Relaxed structures from a DFT study of Nb on W's site in WO3 (P21/c)

They can include metastable forms and reference structures, such as a clean host or a free molecule. Learned potentials proposed many of the starting structures, and made any amorphous part.

A periodic cell (NbO48W15, charge +2, atomic moments summing to 0.8 μB), relaxed in r2SCAN:
64
Lattice="0 -10.3897 0 10.5708 0 0.0118 5.0934 -5.1948 7.7434" pbc="T T T"
O 9.202 -6.817 0.04
O 9.228 -1.636 0.028
O 3.938 -6.837 0.075
O 0.788 -7.752 0.816
O 2.474 -10.687 1.452
W 6.579 -9.216 1.641
O 7.575 -5.38 1.615
O 10.31 -5.021 1.631
O 5.007 -4.907 1.629
W 1.281 -4.032 1.647
W 6.41 -3.815 1.648
O 7.715 -10.627 1.735
O 5.037 -10.173 1.661
O 10.302 -10.224 1.678
O 2.444 -5.431 1.751
O 10.818 -7.534 2.038
Nb 11.883 -9.412 2.093
O 5.544 -7.543 2.089
W 8.963 -6.39 2.115
O 10.793 -2.421 2.123
W 9.235 -11.839 2.207
W 3.889 -11.746 2.175
O 8.135 -7.995 2.167
W 3.971 -6.639 2.217
O 8.105 -2.873 2.158
O 2.847 -2.822 2.178
O 5.538 -2.292 2.196
O 2.88 -8.058 2.332
O 6.484 -4.287 3.717
O 6.485 -9.4 3.795
O 9.122 -6.117 3.844
O 11.753 -4.228 3.803
O 9.213 -11.458 3.92
O 3.827 -11.324 3.871
O 11.805 -9.634 3.936
O 4.036 -6.162 3.915
W 6.447 -3.865 5.406
O 12.915 -12.825 5.503
W 6.494 -9.04 5.51
O 10.236 -7.997 5.484
O 7.64 -7.635 5.516
O 12.922 -7.639 5.487
W 11.768 -3.84 5.516
O 4.954 -13.231 5.59
O 10.227 -13.209 5.612
O 7.592 -12.899 5.617
O 4.964 -7.991 5.6
W 11.747 -8.957 5.685
O 5.316 -10.6 6.021
O 7.922 -10.297 5.976
O 10.615 -5.4 6.015
O 13.246 -5.073 5.974
W 9.166 -11.647 6.107
W 14.394 -11.611 6.074
O 13.213 -10.23 6.109
W 9.115 -6.406 6.062
W 14.487 -6.415 6.082
O 7.901 -5.039 6.116
O 10.604 -10.568 6.162
O 5.386 -5.326 6.197
O 11.776 -14.039 7.67
O 6.488 -8.843 7.684
O 11.68 -8.639 7.652
O 9.154 -6.888 7.743
